Computed properties of Nb6CP2 (C2/m)

The starting structure is a calculated one from the Alexandria database (agm005774390).

Our DFT code relaxed the cell in r2SCAN, with our DFT code's soft PAW datasets, plane waves to 500 eV, Gaussian smearing of 0.1 eV. That geometry also served for the hybrid HSE06 (our DFT code). A copy was also relaxed with PBEsol (our DFT code) and the machine-learned potential SevenNet-l3i5.

Computing times, on virtual CPUs of a shared AMD EPYC server
Method | k-points | One run
r2SCAN (our DFT code) | 10×10×4 | 78 s on 1 CPU
r2SCAN (VASP) | 10×10×4 | not given
PBEsol (our DFT code) | 10×10×4 | 53 s on 1 CPU
r2SCAN+SOC (our DFT code) | 10×10×4 | 1.8 min on 2 CPUs
HSE06 (our DFT code) | 10×10×4 | 65 s on 8 CPUs
HSEsol (our DFT code) | 10×10×4 | 58 s on 8 CPUs
SevenNet-l3i5 | n/a | under 1 s on 1 CPU
One run is the wall time to compute the 9-atom cell from scratch, at fixed geometry with those k-points, plus any analysis of its bands, orbitals and charges, which differs between methods.

The formation energy's elemental references include diamond-cubic C and orthorhombic P. HSE06 tends to make a metal's bands too wide and its moments too large, so a GGA is often nearer to measurement. The density of states is a broadened average over interpolated bands, and can be 20% or more from the value at the Fermi level itself.

data_Nb6CP2
_symmetry_space_group_name_H-M 'C2/m'
_symmetry_Int_Tables_number 12
_cell_length_a 10.437
_cell_length_b 3.349
_cell_length_c 7.826
_cell_angle_alpha 90
_cell_angle_beta 91.31
_cell_angle_gamma 90
loop_
_atom_site_label
_atom_site_fract_x
_atom_site_fract_y
_atom_site_fract_z
C1 0 0 0
P1 0.2619 0 0.2483
Nb1 0.0476 0 0.7276
Nb2 0.3525 0 0.566
Nb3 0.6336 0 0.0505

Formation energy (eV/atom): r2SCAN gives −0.818, PBEsol gives −0.804, SevenNet-l3i5 gives −0.723
Volume per atom (Å³): r2SCAN gives 15.19, PBEsol gives 14.84, SevenNet-l3i5 gives 15.54
Bulk modulus (GPa): PBEsol gives 225, SevenNet-l3i5 gives 167
Density of states at E_F (states/eV per atom): r2SCAN gives 0.43, HSE06 gives 0.35, PBEsol gives 0.45
Shear modulus (GPa): PBEsol gives 111, SevenNet-l3i5 gives 57
Debye temperature from elasticity (K): PBEsol gives 508, SevenNet-l3i5 gives 368

It has no band gap in r2SCAN, and the states at the Fermi level are mainly Nb d. It has none in HSE06 or HSEsol either.

At 0 K, PBEsol finds no imaginary vibration at the zone centre.